Relaxed structures: InAlSe2

Films of InAlSe2 with (010) faces were cut to different thicknesses. Each has the bulk's composition, and bare surfaces. Indices refer to the conventional cell of the ordered crystal (Cc). The in-plane lattice was held at the bulk's, and all atoms relaxed.

The (010) surface of InAlSe2 (Cc), 4.3 Å film, relaxed in PBEsol:
8
Lattice="7.3813 0.0001 0 -0.1369 6.4334 0 0 0 16.2169" pbc="T T F"
In 0.125 6.047 6.608
Se 2.967 5.243 6.869
Se 4.906 1.794 7.741
Al 2.968 3.154 7.7
Se 1.216 1.794 8.476
Al 6.659 3.154 8.517
Se 6.658 5.243 9.348
In 3.816 6.047 9.609

The (010) surface of InAlSe2 (Cc), 8.7 Å film, relaxed in PBEsol:
16
Lattice="7.3813 0.0001 0 -0.1369 6.4334 0 0 0 20.5651" pbc="T T F"
In 0.223 5.983 6.558
Se 2.967 5.179 7.182
Se 5.019 1.863 7.737
Se 1.32 1.818 8.248
Al 3.217 3.28 8.519
Se 6.325 5.091 9.128
Al 6.72 2.712 9.229
In 3.661 0.116 9.334
In 3.593 3.333 11.231
Al 6.651 5.929 11.336
Se 6.393 1.875 11.437
Al 3.285 0.063 12.046
Se 1.252 5.034 12.318
Se 4.951 5.079 12.828
Se 3.035 1.962 13.383
In 0.291 2.766 14.008

The (010) surface of InAlSe2 (Cc), 13.0 Å film, relaxed in PBEsol:
24
Lattice="7.3813 0.0001 0 -0.1369 6.4334 0 0 0 24.9133" pbc="T T F"
In 0.278 5.908 6.592
Se 3.017 5.279 7.211
Se 5.104 1.846 7.734
Se 1.339 1.847 8.217
Al 3.269 3.264 8.293
Al 6.761 2.785 9.17
Se 6.298 5.137 9.195
In 3.554 0.148 9.611
In 3.796 3.168 11.071
Al 6.591 5.992 11.392
Se 6.479 1.947 11.465
Se 1.314 4.958 12.022
Se 5.004 4.958 12.891
Se 2.789 1.947 13.448
Al 2.9 5.992 13.522
In 0.106 3.167 13.842
In 7.244 0.148 15.302
Al 3.07 2.785 15.743
Se 2.607 5.137 15.718
Al 6.959 3.264 16.62
Se 5.03 1.847 16.696
Se 1.413 1.846 17.18
Se 6.708 5.279 17.702
In 3.968 5.908 18.321
